Relaxed structures: Co

Films of Co with (0001) faces were cut to different thicknesses. Each has the bulk's composition, and bare surfaces. The in-plane lattice was held at the bulk's, and all atoms relaxed.

The (0001) surface of Co (P63/mmc), 8.0 Å film, spin-polarized, relaxed in PBE (Quantum ESPRESSO):
4
Lattice="2.4965 0 0 -1.2483 2.1621 0 0 0 19.0348" pbc="T T F"
Co 1.248 0.721 6.528
Co 0 1.441 8.476
Co 1.248 0.721 10.558
Co 0 1.441 12.507

The (0001) surface of Co (P63/mmc), 12.1 Å film, spin-polarized, relaxed in PBE (Quantum ESPRESSO):
6
Lattice="2.4965 0 0 -1.2483 2.1621 0 0 0 23.0579" pbc="T T F"
Co 1.248 0.721 6.524
Co 0 1.441 8.476
Co 1.248 0.721 10.536
Co 0 1.441 12.522
Co 1.248 0.721 14.582
Co 0 1.441 16.534
